Relaxed structures: IrRu

In IrRu, one Ru atom in 16 was replaced by Fe or Pt. All runs used one cell of 32 atoms, in which the atoms and the lattice relaxed.

Fe substituting for Ru in IrRu (R-3m), 1 in 16, spin-polarized, relaxed in PBEsol (VASP):
{"group": "R-3m", "cell": {"a": 10.712, "c": 13.18}, "sites": [["Fe", "3a", 0, 0, 0], ["Ir", "3b", 0, 0, 0.5], ["Ir", "9d", 0, 0.5, 0.5], ["Ir", "18g", 0, 0.2499, 0.5], ["Ir", "18h", 0.0832, 0.1663, 0.1661], ["Ru", "9e", 0, 0.5, 0], ["Ru", "18f", 0, 0.2488, 0], ["Ru", "18h", 0.0831, 0.1662, 0.6666]]}

Pt substituting for Ru in IrRu (R-3m), 1 in 16, relaxed in PBEsol (VASP):
{"group": "R-3m", "cell": {"a": 10.743, "c": 13.207}, "sites": [["Ir", "3b", 0, 0, 0.5], ["Ir", "9d", 0, 0.5, 0.5], ["Ir", "18g", 0, 0.2498, 0.5], ["Ir", "18h", 0.084, 0.1679, 0.1681], ["Pt", "3a", 0, 0, 0], ["Ru", "9e", 0, 0.5, 0], ["Ru", "18f", 0, 0.252, 0], ["Ru", "18h", 0.0834, 0.1667, 0.6667]]}
